Relaxed structures: Fe6CoPd

In Fe6CoPd, one Fe atom in 24 (next to 1 Co, 10 Fe and 3 Pd) was replaced by Mn or Ru. All runs used one cell of 32 atoms, in which the atoms and the lattice relaxed.

Fe6CoPd (R-3m), spin-polarized, relaxed in PBEsol:
{"group": "R-3m", "cell": {"a": 4.044, "c": 19.87}, "sites": [["Co", "3a", 0, 0, 0], ["Fe", "6c", 0, 0, 0.12], ["Fe", "6c", 0, 0, 0.2502], ["Fe", "6c", 0, 0, 0.3714], ["Pd", "3b", 0, 0, 0.5]]}

Fe6CoPd (R-3m), spin-polarized, relaxed in r2SCAN:
{"group": "R-3m", "cell": {"a": 4.096, "c": 20.116}, "sites": [["Co", "3a", 0, 0, 0], ["Fe", "6c", 0, 0, 0.1206], ["Fe", "6c", 0, 0, 0.2503], ["Fe", "6c", 0, 0, 0.3713], ["Pd", "3b", 0, 0, 0.5]]}

Mn substituting for Fe (next to 1 Co, 10 Fe and 3 Pd) in Fe6CoPd (R-3m), 1 in 24, spin-polarized, relaxed in PBEsol:
{"group": "R3m", "cell": {"a": 8.094, "c": 19.897}, "sites": [["Co", "3a", 0, 0, 0.0008], ["Co", "9b", 0.001, 0.5005, 0.0001], ["Fe", "3a", 0, 0, 0.1199], ["Fe", "3a", 0, 0, 0.2502], ["Fe", "3a", 0, 0, 0.3712], ["Fe", "3a", 0, 0, 0.6282], ["Fe", "3a", 0, 0, 0.7483], ["Fe", "9b", 0.0001, 0.5, 0.7499], ["Fe", "9b", 0.0003, 0.5002, 0.3714], ["Fe", "9b", 0.0009, 0.5005, 0.6286], ["Fe", "9b", 0.0044, 0.5022, 0.2509], ["Fe", "9b", 0.1667, 0.3334, 0.2135], ["Fe", "9b", 0.1667, 0.3335, 0.4533], ["Mn", "3a", 0, 0, 0.879], ["Pd", "3a", 0, 0, 0.4995], ["Pd", "9b", 0.1667, 0.3335, 0.8333]]}

Mn substituting for Fe (next to 1 Co, 10 Fe and 3 Pd) in Fe6CoPd (R-3m), 1 in 24, spin-polarized, relaxed in r2SCAN:
{"group": "R3m", "cell": {"a": 8.203, "c": 20.15}, "sites": [["Co", "3a", 0, 0, 0.9987], ["Co", "9b", 0.1672, 0.3345, 0.3332], ["Fe", "3a", 0, 0, 0.2522], ["Fe", "3a", 0, 0, 0.3717], ["Fe", "3a", 0, 0, 0.629], ["Fe", "3a", 0, 0, 0.7498], ["Fe", "3a", 0, 0, 0.8794], ["Fe", "9b", 0.0001, 0.5, 0.2504], ["Fe", "9b", 0.0002, 0.5001, 0.1206], ["Fe", "9b", 0.0002, 0.5001, 0.8793], ["Fe", "9b", 0.1669, 0.3338, 0.962], ["Fe", "9b", 0.1672, 0.3345, 0.7047], ["Fe", "9b", 0.1698, 0.3397, 0.0821], ["Mn", "3a", 0, 0, 0.1213], ["Pd", "3a", 0, 0, 0.5007], ["Pd", "9b", 0.0011, 0.5005, 0.5002]]}

Ru substituting for Fe (next to 1 Co, 10 Fe and 3 Pd) in Fe6CoPd (R-3m), 1 in 24, spin-polarized, relaxed in PBEsol:
{"group": "R3m", "cell": {"a": 8.103, "c": 19.911}, "sites": [["Co", "3a", 0, 0, 0.0022], ["Co", "9b", 0.1672, 0.3344, 0.3337], ["Fe", "3a", 0, 0, 0.1172], ["Fe", "3a", 0, 0, 0.2509], ["Fe", "3a", 0, 0, 0.3715], ["Fe", "3a", 0, 0, 0.629], ["Fe", "3a", 0, 0, 0.7503], ["Fe", "9b", 0.001, 0.5005, 0.628], ["Fe", "9b", 0.0014, 0.5007, 0.2501], ["Fe", "9b", 0.0015, 0.5008, 0.3712], ["Fe", "9b", 0.1678, 0.3355, 0.2144], ["Fe", "9b", 0.1679, 0.3359, 0.0826], ["Fe", "9b", 0.168, 0.3361, 0.4545], ["Pd", "3a", 0, 0, 0.5], ["Pd", "9b", 0.1736, 0.3472, 0.832], ["Ru", "3a", 0, 0, 0.8796]]}

Ru substituting for Fe (next to 1 Co, 10 Fe and 3 Pd) in Fe6CoPd (R-3m), 1 in 24, spin-polarized, relaxed in r2SCAN:
{"group": "R3m", "cell": {"a": 8.222, "c": 20.16}, "sites": [["Co", "3a", 0, 0, 0.9985], ["Co", "9b", 0.0011, 0.5005, 0.9999], ["Fe", "3a", 0, 0, 0.2494], ["Fe", "3a", 0, 0, 0.3708], ["Fe", "3a", 0, 0, 0.6284], ["Fe", "3a", 0, 0, 0.7491], ["Fe", "3a", 0, 0, 0.8808], ["Fe", "9b", 0.0006, 0.5003, 0.1204], ["Fe", "9b", 0.0014, 0.5007, 0.8789], ["Fe", "9b", 0.0015, 0.5008, 0.3714], ["Fe", "9b", 0.0018, 0.5009, 0.2507], ["Fe", "9b", 0.1667, 0.3335, 0.0832], ["Fe", "9b", 0.1668, 0.3336, 0.9621], ["Pd", "3a", 0, 0, 0.4997], ["Pd", "9b", 0.0102, 0.5051, 0.5011], ["Ru", "3a", 0, 0, 0.12]]}
